Relaxed structures: Ta2AlC

In Ta2AlC, every Al atom was replaced by Si, V or In. Each began in the structure of Ta2AlC, and the atoms and the lattice relaxed within its symmetry.

Ta2SiC (P63/mmc), relaxed in PBEsol:
{"group": "P6_3/mmc", "cell": {"a": 3.186, "c": 12.307}, "sites": [["C", "2a", 0, 0, 0], ["Si", "2c", "1/3", "2/3", 0.25], ["Ta", "4f", "1/3", "2/3", 0.5963]]}

Ta2VC (P63/mmc), unstable to distortion according to a learned potential, relaxed in PBEsol:
{"group": "P6_3/mmc", "cell": {"a": 3.02, "c": 14.05}, "sites": [["C", "2a", 0, 0, 0], ["Ta", "4f", "1/3", "2/3", 0.5922], ["V", "2c", "1/3", "2/3", 0.25]]}

Ta2InC (P63/mmc), relaxed in PBEsol:
{"group": "P6_3/mmc", "cell": {"a": 3.139, "c": 14.33}, "sites": [["C", "2a", 0, 0, 0], ["In", "2c", "1/3", "2/3", 0.25], ["Ta", "4f", "1/3", "2/3", 0.5831]]}

Ta2InC (P63/mmc), relaxed in r2SCAN:
{"group": "P6_3/mmc", "cell": {"a": 3.153, "c": 14.434}, "sites": [["C", "2a", 0, 0, 0], ["In", "2c", "1/3", "2/3", 0.25], ["Ta", "4f", "1/3", "2/3", 0.5831]]}

Ta2InC (P63/mmc), relaxed in HSE06:
{"group": "P6_3/mmc", "cell": {"a": 3.146, "c": 14.41}, "sites": [["C", "2a", 0, 0, 0], ["In", "2c", "1/3", "2/3", 0.25], ["Ta", "4f", "1/3", "2/3", 0.583]]}

Ta2VC (P63/mmc), held on the lattice of Ta2AlC, spin-polarized, relaxed in PBEsol:
{"group": "P6_3/mmc", "cell": {"a": 3.067, "c": 13.859}, "sites": [["C", "2a", 0, 0, 0], ["Ta", "4f", "1/3", "2/3", 0.5928], ["V", "2c", "1/3", "2/3", 0.25]]}

Ta2VC (P63/mmc), held on the lattice of Ta2AlC, spin-polarized, relaxed in r2SCAN (doubtful):
{"group": "P6_3/mmc", "cell": {"a": 3.075, "c": 13.931}, "sites": [["C", "2a", 0, 0, 0], ["Ta", "4f", "1/3", "2/3", 0.5916], ["V", "2c", "1/3", "2/3", 0.25]]}

Ta2VC (P63/mmc), held on the lattice of Ta2AlC, spin-polarized, relaxed in HSE06 (doubtful):
{"group": "P6_3/mmc", "cell": {"a": 3.079, "c": 13.884}, "sites": [["C", "2a", 0, 0, 0], ["Ta", "4f", "1/3", "2/3", 0.5907], ["V", "2c", "1/3", "2/3", 0.25]]}
